Relaxed structures: Mn3AgN

In Mn3AgN, every Ag atom was replaced by Ni, Cu, Ga or Au. Each began in the structure of Mn3AgN, and the atoms and the lattice relaxed within its symmetry.

Mn3NiN (P-4m2), spin-polarized, unstable to distortion according to a learned potential, relaxed in PBEsol:
{"group": "P-4m2", "cell": {"a": 3.743, "c": 7.431}, "sites": [["Mn", "1b", 0.5, 0.5, 0], ["Mn", "1c", 0.5, 0.5, 0.5], ["Mn", "2g", 0, 0.5, 0.2663], ["Mn", "2g", 0, 0.5, 0.7664], ["N", "2f", 0.5, 0.5, 0.25], ["Ni", "1a", 0, 0, 0], ["Ni", "1d", 0, 0, 0.5]]}

Mn3NiN (P-4m2), spin-polarized, unstable to distortion according to a learned potential, relaxed in r2SCAN:
{"group": "P-4m2", "cell": {"a": 3.896, "c": 3.85}, "sites": [["Mn", "1b", 0.5, 0.5, 0], ["Mn", "2g", 0, 0.5, 0.4856], ["N", "1c", 0.5, 0.5, 0.5], ["Ni", "1a", 0, 0, 0]]}

Mn3CuN (P-4m2), spin-polarized, relaxed in PBEsol:
{"group": "P-4m2", "cell": {"a": 3.774, "c": 3.693}, "sites": [["Cu", "1a", 0, 0, 0], ["Mn", "1b", 0.5, 0.5, 0], ["Mn", "2g", 0, 0.5, 0.4785], ["N", "1c", 0.5, 0.5, 0.5]]}

Mn3CuN (P-4m2), spin-polarized, relaxed in r2SCAN:
{"group": "P-4m2", "cell": {"a": 3.958, "c": 3.855}, "sites": [["Cu", "1a", 0, 0, 0], ["Mn", "1b", 0.5, 0.5, 0], ["Mn", "2g", 0, 0.5, 0.4789], ["N", "1c", 0.5, 0.5, 0.5]]}

Mn3CuN (P-4m2), spin-polarized, relaxed in HSE06:
{"group": "P-4m2", "cell": {"a": 4.073, "c": 3.959}, "sites": [["Cu", "1a", 0, 0, 0], ["Mn", "1b", 0.5, 0.5, 0], ["Mn", "2g", 0, 0.5, 0.4848], ["N", "1c", 0.5, 0.5, 0.5]]}

Mn3GaN (P-4m2), held on the lattice of Mn3AgN, spin-polarized, relaxed in PBEsol:
{"group": "P-4m2", "cell": {"a": 3.905, "c": 3.785}, "sites": [["Ga", "1a", 0, 0, 0], ["Mn", "1b", 0.5, 0.5, 0], ["Mn", "2g", 0, 0.5, 0.4858], ["N", "1c", 0.5, 0.5, 0.5]]}
